Hf4NbC5 (R-3m)

This crystal was modelled from Ta4NbC5 (R-3m; itself made from TaC by substitution) by replacing Ta by Hf.

How was it computed?
The geometry is from PBE (Quantum ESPRESSO, 50 Ry cutoff) under symmetry constraints. Values from the machine-learned potential SevenNet-0 follow a separate relaxation.

Computing times, on virtual CPUs of a shared server
Method | k-points | One run
PBE (Quantum ESPRESSO) | 11×11×11 | 6.7 min on 16 CPUs
SevenNet-0 | n/a | under 1 s on 1 CPU
One run is the wall time to compute the 10-atom cell from scratch, at fixed geometry with those k-points, plus any analysis of its bands, orbitals and charges, which differs between methods.

The density of states is a broadened average over interpolated bands, and can be 20% or more from the value at the Fermi level itself. The formation energy's elemental references include diamond-cubic C.

Where are the atoms?
data_Hf4NbC5
_symmetry_space_group_name_H-M 'R-3m'
_symmetry_Int_Tables_number 166
_cell_length_a 3.264
_cell_length_b 3.264
_cell_length_c 39.997
_cell_angle_alpha 90
_cell_angle_beta 90
_cell_angle_gamma 120
loop_
_atom_site_label
_atom_site_fract_x
_atom_site_fract_y
_atom_site_fract_z
C1 0 0 0
C2 0 0 0.4009
C3 0 0 0.1984
Nb1 0 0 0.5
Hf1 0 0 0.2997
Hf2 0 0 0.1008

What is known of its stability?
At 0 K, SevenNet-0 finds no imaginary vibration in a supercell of 40 atoms.

What does the calculation predict?
Formation energy (eV/atom): PBE gives −0.930, SevenNet-0 gives −0.923
Volume per atom (Å³): PBE gives 12.30, SevenNet-0 gives 12.32
Bulk modulus (GPa): SevenNet-0 gives 262
Density of states at E_F (states/eV per atom): PBE gives 0.23

It has no band gap in PBE, and the states at the Fermi level are mainly C p, Nb d and Hf d.